Relaxed structures from a DFT study of Fe on In's site in InN (P63mc)

They can include metastable forms and reference structures, such as a clean host or a free molecule. Learned potentials proposed many of the starting structures, and made any amorphous part.

A periodic cell (FeIn35N36, charge -1), relaxed in r2SCAN:
72
Lattice="10.6423 0 0 5.3212 9.2165 0 0 0 11.4437" pbc="T T T"
In 10.649 8.192 0.002
N 10.643 2.055 1.842
N 7.094 8.188 2.145
N 3.554 2.055 2.151
N 7.094 2.056 2.151
N 5.324 5.117 2.169
N 8.863 5.124 2.152
N 12.423 5.124 2.157
N 10.646 8.196 2.171
N 14.194 8.191 2.152
In 1.758 1.033 2.769
In 8.887 1.038 2.775
In 10.64 4.079 2.778
In 5.324 1.027 2.854
In 3.546 4.098 2.863
In 7.099 4.097 2.864
In 5.322 7.166 2.856
In 8.868 7.169 2.851
In 12.419 7.169 2.856
N 1.767 1.032 4.948
N 5.328 1.035 5.03
N 8.888 1.033 4.955
N 3.547 4.096 5.036
N 7.107 4.095 5.038
N 10.648 4.085 4.957
N 5.326 7.174 5.027
N 8.872 7.17 5.026
N 12.428 7.168 5.031
In 3.538 2.042 5.709
In 7.121 2.042 5.714
In 10.651 2.052 5.682
In 5.329 5.124 5.71
In 8.893 5.115 5.711
In 12.406 5.114 5.714
In 7.101 8.211 5.705
In 10.651 8.197 5.712
In 14.2 8.214 5.71
N 10.654 2.046 7.832
N 3.532 2.033 7.897
N 7.126 2.031 7.904
N 5.323 5.117 7.879
N 8.897 5.107 7.9
N 12.394 5.108 7.905
N 7.099 8.21 7.891
N 10.647 8.194 7.882
N 14.193 8.218 7.899
In 1.742 1.035 8.613
In 5.326 1.02 8.57
In 8.92 1.044 8.615
In 10.643 4.044 8.617
In 3.548 4.093 8.566
In 7.098 4.096 8.565
In 5.324 7.164 8.564
In 8.873 7.168 8.571
In 12.418 7.169 8.571
N 3.549 4.098 10.735
N 7.1 4.101 10.732
N 5.327 7.162 10.731
N 8.874 7.168 10.744
N 5.332 1.035 10.751
N 1.534 1.16 10.84
N 9.13 1.172 10.849
N 12.431 7.169 10.75
N 10.644 3.8 10.851
Fe 10.656 2.045 11.434
In 3.519 2.062 11.433
In 7.142 2.07 11.435
In 5.327 5.119 11.442
In 8.884 5.088 11.435
In 12.411 5.085 11.44
In 7.077 8.212 11.425
In 14.232 8.217 11.435

A periodic cell (FeIn35N36, charge -1, atomic moments summing to 3.9 μB), relaxed in r2SCAN:
72
Lattice="10.6423 0 0 5.3212 9.2165 0 0 0 11.4437" pbc="T T T"
Fe 10.649 2.045 0
N 10.643 2.041 1.969
N 8.872 5.116 2.148
N 7.098 8.189 2.149
N 3.551 2.048 2.154
N 7.096 2.046 2.152
N 5.326 5.119 2.166
N 12.419 5.117 2.153
N 10.644 8.191 2.165
N 14.191 8.188 2.151
In 1.757 1.032 2.801
In 5.323 1.024 2.85
In 8.888 1.031 2.802
In 10.644 4.068 2.799
In 8.868 7.163 2.846
In 12.419 7.164 2.848
In 3.548 4.094 2.852
In 7.102 4.091 2.851
In 5.323 7.171 2.851
N 1.774 1.031 4.98
N 5.327 1.032 5.025
N 8.883 1.03 4.981
N 3.552 4.098 5.026
N 7.107 4.096 5.025
N 10.65 4.088 4.978
N 5.328 7.177 5.024
N 8.872 7.168 5.021
N 12.427 7.167 5.023
In 3.545 2.047 5.713
In 7.115 2.045 5.711
In 10.65 2.05 5.7
In 5.332 5.125 5.703
In 8.89 5.117 5.711
In 12.413 5.116 5.711
In 7.104 8.209 5.711
In 10.65 8.195 5.706
In 14.197 8.208 5.712
N 3.539 2.041 7.893
N 7.113 2.04 7.891
N 10.646 2.047 7.855
N 5.326 5.122 7.873
N 8.889 5.113 7.892
N 12.406 5.114 7.892
N 7.1 8.212 7.892
N 10.646 8.193 7.877
N 14.192 8.21 7.892
In 1.752 1.041 8.614
In 5.324 1.022 8.57
In 8.895 1.038 8.613
In 3.553 4.098 8.567
In 7.098 4.096 8.566
In 10.647 4.066 8.613
In 5.324 7.169 8.566
In 8.872 7.17 8.572
In 12.417 7.169 8.571
N 5.327 1.032 10.745
N 3.558 4.101 10.736
N 7.101 4.1 10.735
N 5.328 7.171 10.734
N 8.871 7.167 10.745
N 12.426 7.166 10.746
N 1.639 1.119 10.809
N 9.01 1.105 10.807
N 10.657 3.925 10.807
In 3.527 2.056 11.428
In 7.13 2.054 11.428
In 5.332 5.126 11.438
In 8.892 5.094 11.424
In 12.412 5.093 11.428
In 7.087 8.222 11.425
In 10.649 8.194 11.438
In 14.214 8.219 11.427

A periodic cell (FeIn35N36, charge +1, atomic moments summing to 3.8 μB), relaxed in r2SCAN:
72
Lattice="10.6423 0 0 5.3212 9.2165 0 0 0 11.4437" pbc="T T T"
In 10.653 8.197 -0.001
N 10.668 2.058 1.946
N 7.11 2.052 2.146
N 14.203 8.198 2.146
N 3.557 2.047 2.152
N 5.32 5.116 2.162
N 8.869 5.122 2.152
N 12.422 5.122 2.151
N 7.1 8.186 2.153
N 10.65 8.193 2.164
In 1.766 1.026 2.804
In 8.892 1.033 2.808
In 10.642 4.082 2.804
In 5.332 1.023 2.854
In 3.546 4.093 2.863
In 7.099 4.099 2.86
In 5.329 7.166 2.859
In 8.875 7.168 2.857
In 12.422 7.171 2.853
N 1.778 1.028 4.978
N 5.332 1.033 5.026
N 8.887 1.032 4.978
N 3.548 4.095 5.032
N 7.105 4.099 5.027
N 10.65 4.095 4.978
N 5.33 7.173 5.026
N 8.877 7.171 5.028
N 12.431 7.171 5.025
In 3.546 2.043 5.714
In 7.115 2.05 5.709
In 10.657 2.055 5.683
In 5.326 5.122 5.709
In 8.886 5.12 5.709
In 12.411 5.119 5.713
In 7.104 8.205 5.708
In 10.653 8.198 5.712
In 14.202 8.206 5.709
N 10.646 2.045 7.843
N 3.529 2.03 7.902
N 7.107 2.037 7.896
N 5.314 5.112 7.88
N 8.88 5.11 7.892
N 12.394 5.109 7.901
N 7.095 8.202 7.891
N 10.643 8.19 7.884
N 14.189 8.202 7.894
In 1.742 1.028 8.599
In 5.321 1.018 8.568
In 8.898 1.036 8.572
In 3.54 4.089 8.562
In 7.093 4.097 8.561
In 10.633 4.061 8.598
In 5.323 7.161 8.561
In 8.87 7.166 8.567
In 12.414 7.166 8.567
N 5.337 1.036 10.75
N 3.541 4.092 10.735
N 7.098 4.107 10.734
N 5.332 7.163 10.734
N 8.879 7.173 10.745
N 12.436 7.173 10.748
N 1.604 1.102 10.818
N 9.059 1.134 10.785
N 10.624 3.906 10.813
Fe 10.648 2.048 11.432
In 3.529 2.06 11.44
In 7.133 2.078 11.432
In 5.321 5.12 11.438
In 8.877 5.11 11.435
In 12.413 5.096 11.439
In 7.09 8.201 11.436
In 14.233 8.209 11.431

A periodic cell (FeIn35N36, charge +3), relaxed in r2SCAN:
72
Lattice="10.6423 0 0 5.3212 9.2165 0 0 0 11.4437" pbc="T T T"
In 10.651 8.197 0.001
N 10.647 2.049 1.767
N 3.548 2.053 2.141
N 7.093 2.056 2.134
N 8.86 5.123 2.136
N 12.42 5.114 2.139
N 7.094 8.189 2.133
N 14.195 8.187 2.132
N 5.316 5.12 2.16
N 10.646 8.193 2.163
In 1.791 1.008 2.784
In 8.839 1.007 2.791
In 10.634 4.12 2.786
In 5.318 1.018 2.856
In 3.549 4.098 2.868
In 7.089 4.103 2.864
In 5.324 7.165 2.86
In 8.874 7.172 2.855
In 12.41 7.167 2.855
N 1.764 1.032 4.943
N 8.881 1.032 4.947
N 10.642 4.084 4.947
N 5.325 1.034 5.021
N 3.541 4.095 5.032
N 7.103 4.096 5.031
N 5.327 7.18 5.026
N 8.867 7.17 5.021
N 12.427 7.166 5.022
In 3.537 2.045 5.703
In 7.112 2.048 5.709
In 10.646 2.051 5.665
In 5.322 5.125 5.693
In 8.883 5.116 5.703
In 12.403 5.115 5.705
In 7.098 8.209 5.702
In 10.649 8.197 5.7
In 14.197 8.207 5.707
N 10.635 2.041 7.822
N 3.52 2.026 7.9
N 7.114 2.029 7.906
N 5.315 5.112 7.861
N 8.886 5.104 7.901
N 12.386 5.102 7.902
N 7.092 8.211 7.899
N 10.64 8.188 7.868
N 14.185 8.211 7.902
In 3.546 4.093 8.537
In 7.083 4.096 8.539
In 5.317 7.153 8.541
In 8.873 7.168 8.549
In 1.726 1.039 8.559
In 5.317 1.01 8.553
In 8.904 1.039 8.568
In 10.635 4.043 8.56
In 12.405 7.167 8.553
N 5.325 1.031 10.738
N 3.548 4.095 10.709
N 7.096 4.102 10.708
N 5.33 7.164 10.711
N 8.878 7.172 10.731
N 12.426 7.168 10.738
N 10.66 3.748 10.844
N 1.476 1.217 10.851
N 9.153 1.192 10.867
In 3.55 2.088 11.439
In 7.108 2.089 11.428
Fe 10.644 2.053 11.431
In 5.324 5.12 11.439
In 8.835 5.109 11.436
In 12.452 5.104 11.437
In 7.07 8.167 11.433
In 14.232 8.182 11.428

A periodic cell (FeIn35N36, charge +3, atomic moments summing to 1.9 μB), relaxed in r2SCAN:
72
Lattice="10.6423 0 0 5.3212 9.2165 0 0 0 11.4437" pbc="T T T"
In 3.564 2.098 0.006
In 7.099 2.094 0.002
Fe 10.646 2.051 0
In 5.331 5.123 0.004
In 8.834 5.109 0.002
In 12.467 5.106 0.002
In 7.068 8.162 0.005
In 10.648 8.194 0.013
In 14.232 8.171 0.003
N 10.647 2.044 1.783
N 3.551 2.053 2.147
N 7.097 2.056 2.144
N 8.866 5.118 2.144
N 12.425 5.115 2.143
N 7.095 8.19 2.146
N 14.199 8.188 2.146
N 5.324 5.121 2.168
N 10.647 8.192 2.173
In 1.806 1.006 2.803
In 8.837 1.005 2.806
In 10.643 4.13 2.805
In 5.325 1.018 2.866
In 3.554 4.099 2.876
In 7.094 4.099 2.876
In 5.325 7.165 2.874
In 8.878 7.171 2.864
In 12.414 7.169 2.864
N 1.77 1.034 4.959
N 5.33 1.036 5.031
N 8.89 1.034 4.96
N 3.55 4.096 5.039
N 7.112 4.097 5.04
N 10.65 4.085 4.962
N 5.333 7.182 5.037
N 8.872 7.169 5.032
N 12.434 7.169 5.031
In 3.545 2.046 5.713
In 7.115 2.047 5.714
In 10.652 2.05 5.674
In 5.331 5.125 5.7
In 8.889 5.119 5.714
In 12.415 5.119 5.712
In 7.105 8.208 5.713
In 10.653 8.198 5.706
In 14.2 8.208 5.713
N 10.643 2.044 7.836
N 3.528 2.031 7.91
N 7.118 2.03 7.912
N 5.323 5.115 7.868
N 8.892 5.104 7.914
N 12.396 5.106 7.91
N 7.097 8.215 7.912
N 10.643 8.188 7.876
N 14.191 8.214 7.909
In 3.557 4.098 8.545
In 7.088 4.096 8.547
In 5.322 7.155 8.548
In 1.737 1.045 8.56
In 5.323 1.011 8.556
In 8.908 1.042 8.564
In 10.646 4.049 8.557
In 8.879 7.17 8.56
In 12.409 7.172 8.557
N 5.328 1.026 10.742
N 3.559 4.099 10.716
N 7.099 4.098 10.717
N 5.327 7.167 10.719
N 8.876 7.171 10.742
N 12.425 7.169 10.742
N 1.484 1.212 10.87
N 9.158 1.193 10.867
N 10.659 3.75 10.856

A periodic cell (FeIn35N36, charge -3), relaxed in r2SCAN:
72
Lattice="10.6423 0 0 5.3212 9.2165 0 0 0 11.4437" pbc="T T T"
In 3.501 2.044 0.007
In 7.168 2.055 0.001
In 5.328 5.125 0.006
In 7.085 8.248 0.003
In 10.65 8.193 0
In 14.236 8.248 0.004
N 10.652 2.009 1.887
N 8.872 5.105 2.139
N 12.423 5.109 2.145
N 3.55 2.037 2.173
N 7.109 2.034 2.167
N 5.323 5.112 2.176
N 7.095 8.175 2.172
N 10.649 8.187 2.173
N 14.193 8.177 2.171
In 1.738 1.023 2.828
In 8.917 1.025 2.821
In 10.646 4.035 2.768
In 8.87 7.152 2.843
In 5.327 1.02 2.859
In 3.545 4.084 2.862
In 7.104 4.083 2.854
In 5.324 7.164 2.879
In 12.419 7.154 2.852
N 1.783 1.022 5.015
N 5.326 1.027 5.036
N 8.871 1.023 5.006
N 3.551 4.092 5.035
N 7.092 4.089 5.024
N 10.646 4.08 4.951
N 8.872 7.166 5.018
N 12.421 7.165 5.027
N 5.323 7.161 5.054
In 3.544 2.042 5.733
In 7.111 2.042 5.728
In 10.649 2.049 5.692
In 5.325 5.114 5.731
In 8.885 5.108 5.693
In 12.405 5.11 5.709
In 7.103 8.201 5.728
In 10.646 8.192 5.719
In 14.193 8.204 5.732
N 10.647 2.082 7.844
N 3.539 2.039 7.922
N 7.112 2.042 7.911
N 5.32 5.123 7.903
N 8.861 5.125 7.86
N 12.416 5.124 7.884
N 7.099 8.22 7.91
N 10.65 8.2 7.887
N 14.197 8.225 7.916
In 5.327 1.025 8.595
In 1.728 1.056 8.627
In 8.918 1.063 8.63
In 3.541 4.097 8.587
In 7.1 4.099 8.582
In 10.631 4.104 8.62
In 5.327 7.176 8.589
In 8.874 7.166 8.586
In 12.421 7.171 8.588
N 5.337 1.043 10.774
N 1.55 1.154 10.834
N 9.113 1.155 10.84
N 10.641 3.844 10.814
N 3.549 4.095 10.757
N 7.097 4.099 10.751
N 5.332 7.17 10.757
N 8.868 7.19 10.752
N 12.446 7.19 10.761
Fe 10.667 2.07 11.439
In 8.908 5.104 11.403
In 12.386 5.097 11.414

A periodic cell (FeIn35N36, charge -3, atomic moments summing to 3.8 μB), relaxed in r2SCAN:
72
Lattice="10.6423 0 0 5.3212 9.2165 0 0 0 11.4437" pbc="T T T"
N 10.632 2.046 2.031
N 7.101 8.192 2.148
N 3.548 2.048 2.16
N 7.092 2.047 2.159
N 5.328 5.121 2.163
N 8.872 5.122 2.152
N 12.421 5.119 2.162
N 10.648 8.193 2.16
N 14.191 8.188 2.159
In 1.734 1.041 2.8
In 5.319 1.025 2.847
In 8.897 1.038 2.808
In 3.549 4.093 2.848
In 7.103 4.093 2.847
In 10.642 4.054 2.8
In 5.327 7.173 2.845
In 8.868 7.166 2.84
In 12.421 7.163 2.847
N 1.777 1.029 4.99
N 5.327 1.028 5.022
N 8.874 1.026 4.992
N 3.554 4.097 5.022
N 7.103 4.097 5.022
N 10.649 4.094 4.989
N 5.327 7.172 5.019
N 8.873 7.169 5.017
N 12.423 7.169 5.023
In 3.545 2.045 5.711
In 7.111 2.046 5.712
In 10.649 2.05 5.696
In 5.33 5.125 5.713
In 8.887 5.119 5.709
In 12.415 5.117 5.712
In 7.103 8.208 5.709
In 10.649 8.195 5.711
In 14.198 8.205 5.712
N 3.55 2.044 7.884
N 7.113 2.042 7.887
N 10.647 2.047 7.853
N 5.331 5.122 7.882
N 8.888 5.115 7.883
N 12.417 5.115 7.884
N 7.103 8.202 7.881
N 10.652 8.193 7.881
N 14.198 8.205 7.886
In 1.761 1.034 8.615
In 5.327 1.025 8.579
In 8.896 1.033 8.624
In 3.553 4.093 8.577
In 7.106 4.093 8.574
In 10.651 4.07 8.617
In 5.329 7.172 8.574
In 8.873 7.166 8.575
In 12.425 7.166 8.579
N 3.561 4.101 10.745
N 7.106 4.1 10.742
N 5.333 7.172 10.741
N 8.868 7.167 10.744
N 12.429 7.166 10.748
N 5.324 1.033 10.75
N 1.691 1.094 10.773
N 8.937 1.062 10.791
N 10.66 3.992 10.772
In 3.513 2.043 11.427
In 7.13 2.046 11.429
Fe 10.617 2.042 11.414
In 5.334 5.126 11.434
In 8.913 5.093 11.42
In 12.398 5.095 11.426
In 7.095 8.246 11.417
In 10.65 8.192 11.43
In 14.208 8.221 11.428

A periodic cell (FeIn35N36, atomic moments summing to 4.6 μB), relaxed in r2SCAN:
72
Lattice="10.6423 0 0 5.3212 9.2165 0 0 0 11.4437" pbc="T T T"
Fe 10.648 2.048 -0.001
N 10.643 2.042 1.973
N 7.098 8.188 2.15
N 3.551 2.048 2.154
N 7.095 2.047 2.153
N 5.325 5.119 2.166
N 8.87 5.118 2.15
N 12.42 5.117 2.153
N 10.644 8.19 2.167
N 14.192 8.188 2.152
In 1.758 1.032 2.799
In 8.886 1.031 2.8
In 10.644 4.07 2.799
In 8.867 7.164 2.848
In 12.42 7.164 2.849
In 5.322 1.025 2.85
In 3.549 4.094 2.852
In 7.1 4.093 2.85
In 5.324 7.171 2.85
N 1.775 1.032 4.978
N 5.329 1.031 5.026
N 8.884 1.031 4.979
N 3.554 4.098 5.026
N 7.109 4.097 5.025
N 10.652 4.09 4.98
N 5.33 7.178 5.024
N 8.875 7.169 5.024
N 12.428 7.168 5.024
In 3.545 2.046 5.711
In 7.116 2.045 5.711
In 10.651 2.05 5.697
In 5.333 5.126 5.701
In 8.89 5.117 5.711
In 12.415 5.117 5.712
In 7.105 8.21 5.71
In 10.652 8.196 5.708
In 14.199 8.209 5.71
N 3.535 2.038 7.892
N 7.11 2.037 7.892
N 10.643 2.044 7.854
N 5.325 5.119 7.872
N 8.887 5.11 7.893
N 12.404 5.11 7.892
N 7.098 8.208 7.891
N 10.644 8.19 7.881
N 14.19 8.207 7.89
In 1.749 1.039 8.612
In 5.322 1.021 8.57
In 8.894 1.036 8.611
In 3.552 4.096 8.565
In 7.096 4.095 8.566
In 10.646 4.062 8.611
In 5.322 7.167 8.565
In 8.87 7.167 8.571
In 12.417 7.166 8.571
N 5.327 1.033 10.747
N 3.56 4.102 10.733
N 7.101 4.101 10.734
N 5.33 7.171 10.734
N 8.873 7.169 10.746
N 12.428 7.167 10.748
N 1.642 1.118 10.807
N 9.006 1.105 10.806
N 10.657 3.933 10.805
In 3.526 2.06 11.429
In 7.13 2.058 11.429
In 5.332 5.127 11.437
In 8.889 5.095 11.426
In 12.415 5.093 11.428
In 7.086 8.221 11.426
In 10.65 8.196 11.441
In 14.216 8.218 11.428

A periodic cell (FeIn35N36, charge +2, atomic moments summing to 0.9 μB), relaxed in r2SCAN:
72
Lattice="10.6423 0 0 5.3212 9.2165 0 0 0 11.4437" pbc="T T T"
In 3.542 2.086 0.006
In 5.331 5.122 0.002
In 12.449 5.093 0.004
In 10.652 8.197 0.009
N 10.646 2.049 1.798
N 7.095 2.057 2.144
N 8.864 5.123 2.139
N 7.098 8.185 2.141
N 14.199 8.187 2.145
N 3.553 2.053 2.156
N 5.322 5.12 2.169
N 12.426 5.117 2.153
N 10.65 8.193 2.171
In 1.783 1.014 2.781
In 8.853 1.015 2.791
In 10.638 4.108 2.783
In 5.325 1.022 2.861
In 3.552 4.096 2.875
In 7.096 4.1 2.868
In 5.326 7.166 2.865
In 8.877 7.17 2.858
In 12.418 7.168 2.861
N 1.769 1.032 4.949
N 5.33 1.035 5.031
N 8.889 1.033 4.954
N 3.549 4.094 5.041
N 7.112 4.096 5.036
N 10.649 4.085 4.951
N 5.332 7.18 5.033
N 8.873 7.17 5.029
N 12.433 7.169 5.031
In 3.541 2.042 5.71
In 7.117 2.045 5.713
In 10.652 2.051 5.671
In 5.33 5.124 5.701
In 8.892 5.117 5.71
In 12.41 5.115 5.71
In 7.104 8.211 5.71
In 10.653 8.198 5.707
In 14.2 8.21 5.711
N 10.638 2.039 7.827
N 3.523 2.025 7.906
N 7.117 2.027 7.91
N 5.318 5.11 7.868
N 8.89 5.103 7.905
N 12.39 5.1 7.905
N 7.095 8.209 7.905
N 10.644 8.186 7.877
N 14.189 8.21 7.907
In 1.728 1.04 8.58
In 5.319 1.011 8.561
In 8.908 1.039 8.584
In 10.638 4.04 8.579
In 3.549 4.09 8.552
In 7.087 4.094 8.55
In 5.321 7.152 8.551
In 8.876 7.167 8.559
In 12.409 7.163 8.561
N 5.327 1.032 10.746
N 3.559 4.098 10.723
N 7.1 4.104 10.719
N 5.333 7.165 10.721
N 8.878 7.173 10.739
N 12.429 7.164 10.746
N 1.505 1.208 10.847
N 10.668 3.771 10.842
N 9.139 1.177 10.871
Fe 10.641 2.048 11.436
In 7.115 2.089 11.438
In 8.853 5.102 11.436
In 7.07 8.186 11.437
In 14.234 8.184 11.439

A periodic cell (FeIn35N36, charge +2, atomic moments summing to 2.9 μB), relaxed in r2SCAN:
72
Lattice="10.6423 0 0 5.3212 9.2165 0 0 0 11.4437" pbc="T T T"
In 8.862 5.115 0.004
In 12.441 5.107 0.007
In 10.653 8.198 0.003
N 10.636 2.09 1.852
N 3.546 2.052 2.143
N 7.096 2.058 2.148
N 7.09 8.192 2.138
N 14.201 8.197 2.145
N 5.317 5.116 2.164
N 8.855 5.134 2.156
N 12.421 5.127 2.155
N 10.646 8.197 2.167
In 1.782 1.017 2.785
In 8.855 1.022 2.802
In 10.632 4.126 2.805
In 5.322 1.024 2.857
In 3.545 4.096 2.87
In 7.092 4.103 2.872
In 5.325 7.164 2.861
In 8.87 7.18 2.859
In 12.417 7.177 2.861
N 1.766 1.033 4.951
N 5.329 1.036 5.027
N 8.888 1.034 4.965
N 3.546 4.096 5.036
N 7.107 4.098 5.039
N 10.647 4.094 4.97
N 5.329 7.173 5.026
N 8.874 7.173 5.029
N 12.43 7.172 5.032
In 3.542 2.045 5.709
In 7.113 2.049 5.714
In 10.653 2.057 5.674
In 5.325 5.122 5.71
In 8.884 5.123 5.715
In 12.412 5.12 5.716
In 7.099 8.205 5.704
In 10.651 8.2 5.714
In 14.202 8.204 5.709
N 10.654 2.041 7.837
N 3.532 2.025 7.9
N 7.124 2.028 7.91
N 5.321 5.106 7.879
N 8.894 5.102 7.909
N 12.394 5.103 7.911
N 7.1 8.198 7.889
N 10.648 8.188 7.884
N 14.196 8.204 7.899
In 1.75 1.021 8.579
In 5.327 1.014 8.565
In 8.916 1.032 8.567
In 10.644 4.045 8.589
In 3.548 4.087 8.557
In 7.096 4.093 8.561
In 5.328 7.153 8.556
In 8.88 7.166 8.565
In 12.416 7.167 8.565
N 5.34 1.036 10.748
N 3.545 4.09 10.73
N 7.106 4.101 10.732
N 5.334 7.153 10.728
N 8.882 7.171 10.742
N 12.434 7.173 10.748
N 1.548 1.126 10.822
N 9.124 1.151 10.835
N 10.635 3.846 10.871
In 3.534 2.067 11.434
In 7.127 2.084 11.442
Fe 10.652 2.055 11.441
In 5.327 5.112 11.441
In 7.082 8.188 11.424
In 14.24 8.185 11.436

A periodic cell (FeIn69N70, charge +1, atomic moments summing to 3.8 μB), relaxed in r2SCAN:
140
Lattice="10.6423 6.1444 -5.7219 3.5474 12.2887 5.7219 12.4161 -3.0722 5.7219" pbc="T T T"
N 10.653 8.199 -3.769
N 8.879 5.133 -3.58
N 12.418 5.122 -3.574
In 7.099 4.104 -2.889
In 10.646 4.093 -2.88
In 8.891 7.184 -2.914
In 12.398 7.177 -2.918
N 7.094 4.099 -0.718
N 10.646 4.091 -0.71
N 14.204 4.094 -0.704
N 17.782 4.104 -0.705
N 8.879 7.175 -0.743
N 12.405 7.173 -0.744
N 15.962 7.166 -0.715
N 10.641 10.229 -0.743
N 14.19 10.24 -0.716
N 12.415 13.314 -0.716
N 1.604 1.103 -0.646
In 7.077 2.049 -0.027
In 10.64 2.042 -0.014
In 14.185 2.044 -0.011
In 3.504 2.051 -0.019
In 5.317 5.117 -0.025
In 8.872 5.125 -0.032
In 12.421 5.126 -0.03
In 15.983 5.12 -0.02
In 19.558 5.138 -0.022
In 7.1 8.193 -0.031
In 10.644 8.193 -0.015
In 14.183 8.188 -0.032
In 17.733 8.193 -0.022
In 8.876 11.267 -0.029
In 12.41 11.262 -0.032
In 15.965 11.266 -0.024
In 14.189 14.336 -0.023
N 3.541 2.047 2.143
N 7.089 2.048 2.143
N 17.735 2.047 2.149
N 1.769 5.113 2.143
N 5.32 5.12 2.144
N 8.873 5.12 2.142
N 12.418 5.122 2.143
N 19.524 5.124 2.143
N 7.098 8.196 2.142
N 14.186 8.188 2.141
N 17.733 8.188 2.148
N 21.285 8.192 2.147
N 8.873 11.266 2.143
N 12.411 11.264 2.14
N 15.962 11.265 2.147
N 19.513 11.263 2.148
N 14.185 14.338 2.148
N 17.738 14.34 2.148
N 5.328 -1.027 2.154
N 10.653 2.037 2.164
N 14.17 2.032 2.17
N 15.964 5.114 2.153
N 10.643 8.192 2.151
N 10.639 14.342 2.152
In 5.317 1.022 2.836
In 8.863 1.027 2.835
In 15.963 1.023 2.837
In 3.548 4.096 2.839
In 7.096 4.098 2.834
In 10.648 4.093 2.835
In 14.185 4.088 2.837
In 17.745 4.096 2.835
In 23.054 7.149 2.806
In 5.323 7.169 2.834
In 8.868 7.168 2.841
In 12.416 7.167 2.845
In 15.958 7.166 2.841
In 19.506 7.173 2.844
In 7.096 10.246 2.835
In 10.642 10.241 2.844
In 14.185 10.238 2.829
In 17.737 10.239 2.834
In 21.287 10.243 2.844
In 8.862 13.313 2.837
In 12.413 13.31 2.84
In 15.963 13.315 2.834
In 19.509 13.311 2.845
In 17.742 16.386 2.844
In 12.408 0.989 2.867
N 8.868 1.028 5.005
N 15.953 1.016 5.006
N 7.096 4.095 5.005
N 10.653 4.069 5.009
N 14.172 4.055 5.011
N 17.738 4.093 5.005
N 5.321 7.172 5.005
N 8.866 7.166 5.012
N 12.417 7.162 5.018
N 15.956 7.157 5.017
N 19.509 7.174 5.013
N 3.552 10.242 5.004
N 10.641 10.241 5.017
N 14.186 10.236 5.002
N 17.74 10.236 5.004
N 7.08 10.262 5.009
N 21.292 10.254 5.017
N 8.83 13.316 5.01
N 12.405 13.311 5.016
N 15.962 13.315 5.005
N 19.515 13.313 5.022
N 23.09 13.35 5.017
N 10.82 -1.94 5.061
N 12.395 0.827 5.076
Fe 12.416 -1.026 5.707
In 10.649 2.018 5.702
In 14.172 2.003 5.704
In 8.873 5.111 5.699
In 12.415 5.112 5.705
In 15.954 5.101 5.695
In 7.091 8.201 5.699
In 10.64 8.19 5.706
In 14.188 8.195 5.709
In 17.732 8.192 5.708
In 5.303 11.285 5.703
In 8.865 11.266 5.705
In 12.419 11.261 5.709
In 15.964 11.262 5.678
In 19.506 11.26 5.712
In 23.07 11.283 5.702
In 21.293 14.342 5.701
In 24.874 14.37 5.7
N 15.966 11.264 7.84
N 12.416 5.127 7.876
N 15.96 5.115 7.865
N 10.641 8.191 7.879
N 14.194 8.21 7.889
N 17.734 8.206 7.886
N 12.433 11.26 7.888
N 19.49 11.255 7.891
In 14.186 4.093 8.558
In 12.421 7.176 8.565
In 15.964 7.162 8.556
In 10.652 10.24 8.565
In 17.707 10.25 8.592
In 14.218 10.258 8.577
